Tetragonal SiNbN2 from first principles

This crystal was built from TiNbN2 (P-6m2; itself made from NbN by substitution) by relaxing it anew from a structure of space group I41/amd, then replacing Ti by Si.

VASP relaxed the cell in PBE, with PBE PAW potentials (N, Si, Nb_sv), a 520 eV cutoff, Gaussian smearing of 0.1 eV. A copy was also relaxed with the machine-learned potential PET-OMAD-S.

Computing times, on virtual CPUs of a shared server
Method | k-points | One run
PBE (VASP) | 11×11×11 | 4.4 min on 1 CPU
PET-OMAD-S | n/a | under 1 s on 1 CPU
One run is the wall time to compute the 8-atom cell from scratch, at fixed geometry with those k-points, plus any analysis of its bands, orbitals and charges, which differs between methods.

A machine-learned potential finds that this structure, once disturbed, distorts and gains at least 298 meV per atom. The density of states is a broadened average over interpolated bands, and can be 20% or more from the value at the Fermi level itself.

The crystal is tetragonal (I41/amd). Its primitive cell in POSCAR format:
SiNbN2
1.0
-2.1832 2.1832 4.1818
2.1832 -2.1832 4.1818
2.1832 2.1832 -4.1818
N Si Nb
4 2 2
Direct
0.7737 0.7737 0
0.9763 0.4763 0.5
0.5237 0.0237 0.5
0.2263 0.2263 0
0 0 0
0.75 0.25 0.5
0.25 0.75 0.5
0.5 0.5 0

At 0 K, PET-OMAD-S finds it unstable, with imaginary vibration at the zone centre (down to 419i cm⁻¹).

Formation energy (eV/atom): PBE gives −0.253, PET-OMAD-S gives −0.551
Volume per atom (Å³): PBE gives 9.97, PET-OMAD-S gives 9.53
Density of states at E_F (states/eV per atom): PBE gives 0.44

It has no band gap in PBE, and the states at the Fermi level are mainly Nb d.